Relaxed structures: MgPd4Sb

One point defect at a time was put into MgPd4Sb: Pd vacancy (next to 3 Mg, 7 Pd and 2 Sb); Sb-on-Pd antisite (next to 3 Mg, 7 Pd and 2 Sb). The perfect cell has 36 atoms. Its lattice was held, and the atoms relaxed.

A neutral Pd vacancy (next to 3 Mg, 7 Pd and 2 Sb) in MgPd4Sb (C2/m), 36-atom cell, relaxed in PBEsol:
35
Lattice="6.1713 -4.5245 4.4748 -6.1713 -4.5245 -4.4748 1.4281 0 -9.1274" pbc="T T T"
Sb -2.774 -4.638 -11.346
Mg -0.853 -4.437 -9.069
Pd -3.162 -3.146 -9.068
Pd 1.425 -5.924 -9.039
Pd 3.446 -2.938 -7.057
Pd 1.179 -7.687 -6.936
Sb 1.098 -4.36 -6.873
Pd -1.114 -6.036 -6.825
Pd 3.309 -5.916 -6.785
Sb -3.55 -4.638 -6.79
Pd 0.962 -1.511 -6.837
Pd -1.332 -3.162 -6.726
Pd 0.777 -5.993 -4.658
Pd 5.41 -3.12 -4.654
Mg 0.7 -8.961 -4.592
Mg 3.009 -4.338 -4.593
Pd 3.009 -1.527 -4.593
Pd 5.241 -5.993 -4.529
Mg -1.69 -4.723 -4.496
Pd -3.876 -3.105 -4.504
Pd 0.608 -3.12 -4.533
Pd 2.71 -5.916 -2.402
Pd 0.256 -1.41 -2.425
Sb 0.393 -4.566 -2.319
Sb 4.92 -4.36 -2.313
Pd -1.993 -3.052 -2.316
Pd 0.412 -7.577 -2.219
Pd -1.837 -5.934 -2.109
Pd 2.572 -2.938 -2.129
Pd 4.593 -5.924 -0.148
Pd 0.092 -3.019 -0.139
Mg 2.295 -4.632 -0.03
Mg 0.109 -0.199 -0.038
Pd 4.498 -3.019 0.08
Sb 4.197 -4.566 2.26

A neutral Sb-on-Pd antisite (next to 3 Mg, 7 Pd and 2 Sb) in MgPd4Sb (C2/m), 36-atom cell, relaxed in PBEsol:
36
Lattice="6.1713 -4.5245 4.4748 -6.1713 -4.5245 -4.4748 1.4281 0 -9.1274" pbc="T T T"
Sb -2.842 -4.294 -11.227
Mg 1.36 -8.926 -9.097
Pd 1.404 -6.006 -9.139
Pd -3.162 -5.917 -9.068
Mg -0.863 -4.523 -9.092
Pd 1.46 -3.108 -9.093
Pd 3.379 -6.012 -6.913
Sb -3.482 -4.294 -6.91
Pd 0.932 -7.536 -6.827
Pd -1.339 -5.91 -6.818
Sb 1.061 -4.599 -6.831
Pd 3.351 -3.146 -6.84
Pd -1.085 -3.011 -6.834
Pd 1.186 -1.385 -6.844
Pd 3.009 -7.449 -4.593
Pd 5.368 -5.97 -4.639
Mg 3.009 -4.608 -4.593
Mg -1.512 -4.402 -4.565
Pd 0.795 -3.063 -4.558
Pd 5.223 -3.063 -4.629
Pd 0.65 -5.97 -4.548
Pd -3.876 -3.195 -4.504
Sb 4.958 -4.599 -2.356
Pd 0.272 -7.592 -2.298
Pd 2.639 -6.012 -2.274
Pd -2.042 -5.937 -2.281
Sb 0.337 -4.582 -2.283
Pd 2.667 -3.146 -2.346
Pd 0.461 -1.412 -2.253
Pd -1.853 -3.068 -2.237
Mg 6.882 -4.523 -0.095
Pd 4.558 -3.108 -0.093
Pd 4.614 -6.006 -0.048
Mg 2.295 -4.731 -0.03
Sb 2.295 -1.721 -0.03
Sb 4.253 -4.582 2.224
